Relaxed structures: PdNiGeSi

The outermost plane of Ge on both faces of a (010) film of PdNiGeSi was replaced by V, Zr or Pt. The film has 16 atoms in its cell. They relaxed, at the in-plane lattice that an earlier step gave it.

A (010) film of PdNiGeSi, about 12 Å thick (on the ordered crystal's own axes), with V for the outermost Ge, spin-polarized, relaxed in PBE:
16
Lattice="6.0266 0 0 0 3.3674 0 0 0 23.6103" pbc="T T F"
V 2.749 1.684 6.571
Pd 1 0 7.656
Ni 4.857 1.684 7.73
Si 3.43 0 8.434
Si 0.52 1.684 9.377
Ni 1.85 0 10.349
Pd 4.095 1.684 10.264
Ge 5.605 0 11.405
Ge 2.592 1.684 12.205
Pd 1.082 0 13.346
Ni 4.864 1.684 13.261
Si 3.534 0 14.233
Si 0.416 1.684 15.177
Ni 1.844 0 15.88
Pd 4.013 1.684 15.954
V 5.762 0 17.039
